Relaxed structures: La2MnCoSn2

In La2MnCoSn2, a fraction x of the Co atoms was replaced by Fe. Every composition used one cell of 12 atoms with 2 of these sites, and the atoms and the lattice relaxed.

La2MnCoSn2 (P-4m2), spin-polarized, relaxed in PBE (VASP):
{"group": "P-4m2", "cell": {"a": 4.61, "c": 7.102}, "sites": [["Co", "1b", 0.5, 0.5, 0], ["La", "2g", 0, 0.5, 0.7002], ["Mn", "1a", 0, 0, 0], ["Sn", "2g", 0, 0.5, 0.2053]]}

La2MnFeSn2 (P-4m2), spin-polarized, relaxed in PBE (VASP):
{"group": "P-4m2", "cell": {"a": 4.63, "c": 7.161}, "sites": [["Fe", "1b", 0.5, 0.5, 0], ["La", "2g", 0, 0.5, 0.694], ["Mn", "1a", 0, 0, 0], ["Sn", "2g", 0, 0.5, 0.2083]]}
